Computed properties of HfZr4Zn (P4/mmm)

The starting structure is a calculated one from the Alexandria database (agm005909064).

Structure relaxed by r2SCAN in our DFT code. Relaxed separately: PBEsol (our DFT code).

Computing times, on virtual CPUs of a shared Intel Xeon server
Method | k-points | One run
r2SCAN (our DFT code) | 12×12×3 | 1.7 min on 1 CPU
PBEsol (our DFT code) | 12×12×3 | 52 s on 1 CPU
TM (VASP) | 12×12×3 | not given
LAK (VASP) | 12×12×3 | not given
HSE06 (our DFT code) | 10×10×3 | 2.1 min on 6 CPUs
HISS+SOC (our DFT code) | 10×10×3 | 4.1 min on 16 CPUs
One run is the wall time to compute the 6-atom cell from scratch, at fixed geometry with those k-points, plus any analysis of its bands, orbitals and charges, which differs between methods.

The plasma energy is the unscreened one, from the bands' slopes on the Fermi surface, which was sampled on a fine grid of its own, and not on the k-mesh. It is not the plasmon's energy, which is shifted by transitions between bands. Among metals that have been measured, Drude fits to optical data mostly come within 10% of such values for simple and noble metals. They are up to about 40% lower for transition metals and their compounds, and lower still for strongly correlated ones. The mean over directions is a root mean square, and can be far from the value in any one direction: here the values in the basal plane and along c differ by a factor of up to 1.6. Spin-orbit coupling can matter with Hf: in tests on metals with 5d elements, it lowered the plasma energy by 5% typically and 17% at most. The resistivity is only the part that phonons cause in a perfect, ordered crystal, by the Boltzmann equation with harmonic phonons and no thermal expansion. In tests, half of 74 compounds measured 1.1 to 2 times r2SCAN's value, or 1.2 to 2.1 times PBEsol's, in part from their defects. A quarter measured more, carbides often several times as much, and a few about a third less than was computed. Spin-orbit coupling is left out, and can matter with Hf: in tests with Ta, W, Re, Ir and Pt, leaving it out put the resistivity 4 to 36% low. With a mean free path under about 3 nm a real metal's resistivity begins to saturate. That is left out, and may be why PBEsol puts titanium's and vanadium's about 25% high. Vanadium's is 60% high in r2SCAN, which makes its coupling too strong. The mean over directions is the inverse of the mean conductivity, and is near a polycrystal's value.

Tetragonal, P4/mmm (No. 123), with a = 3.229 Å, c = 12.454 Å
Zn 1d (1/2, 1/2, 1/2)
Zr 2g (0, 0, 0.3554), 2h (1/2, 1/2, 0.1768)
Hf 1a (0, 0, 0)

At 0 K, r2SCAN finds no imaginary vibration in a supercell of 192 atoms.

Method | Formation energy (eV/atom) | Volume per atom (Å³) | Resistivity from phonons at 300 K (mean over directions), in μΩ cm | Drude plasma energy (mean over directions), in eV
r2SCAN | −0.065 | 21.65 | 77.0 | 4.31
PBEsol | −0.072 | 20.72 | 65.9 | 4.00

It has no band gap in r2SCAN, and the states at the Fermi level are mainly Zr d. It has none in HSE06 or HISS+SOC either.